Computed properties of HfTa3C2 (P-3m1)

The starting structure is a calculated one from the Alexandria database (agm005839884).

r2SCAN: meta-GGA DFT (our DFT code), gave the structure
PBEsol: plane-wave DFT (our DFT code), relaxed for itself
MACE-MPA-0: machine-learned potential, relaxed for itself
HSE06: hybrid DFT (our DFT code), relaxed for itself

Computing times, on virtual CPUs of a shared AMD EPYC server
Method | k-points | One run
r2SCAN (our DFT code) | 6×6×6 | 63 s on 1 CPU
r2SCAN (VASP) | 6×6×6 | not given
PBEsol (our DFT code) | 6×6×6 | 34 s on 1 CPU
SCAN+rVV10 (VASP) | 6×6×6 | not given
r2SCAN+SOC (our DFT code) | 6×6×6 | 93 s on 2 CPUs
HSE06 (our DFT code) | 6×6×6 | 75 s on 8 CPUs
HISS (our DFT code) | 6×6×6 | 62 s on 8 CPUs
MACE-MPA-0 | n/a | under 1 s on 1 CPU
One run is the wall time to compute the 12-atom cell from scratch, at fixed geometry with those k-points, plus any analysis of its bands, orbitals and charges, which differs between methods.

The formation energy's elemental references include diamond-cubic C. HSE06 tends to make a metal's bands too wide and its moments too large, so a GGA is often nearer to measurement. The density of states is a broadened average over interpolated bands, and can be 20% or more from the value at the Fermi level itself.

The crystal is trigonal (P-3m1). Its primitive cell in POSCAR format:
HfTa3C2
1.0
3.1468 -5.4505 0
3.1468 5.4505 0
0 0 5.0269
C Hf Ta
4 2 6
Direct
0 0 0
0 0.5 0
0.5 0.5 0
0.5 0 0
0.3333 0.6667 0.2722
0.6667 0.3333 0.7278
0.1665 0.3329 0.7562
0.8335 0.6671 0.2438
0.6671 0.8335 0.7562
0.3329 0.1665 0.2438
0.1665 0.8335 0.7562
0.8335 0.1665 0.2438

Property | Method and value
Formation energy (eV/atom) | r2SCAN gives −0.725, PBEsol gives −0.651, MACE-MPA-0 gives −0.635, HSE06 gives −0.757
Bulk modulus (GPa) | PBEsol gives 229, MACE-MPA-0 gives 216, HSE06 gives 241
Density of states within 0.4 eV of E_F (states/eV per atom) | r2SCAN gives 0.48, PBEsol gives 0.54, HSE06 gives 0.35
Shear modulus (GPa) | PBEsol gives 104, MACE-MPA-0 gives 90, HSE06 gives 166

At 0 K, PBEsol finds no imaginary vibration at the zone centre.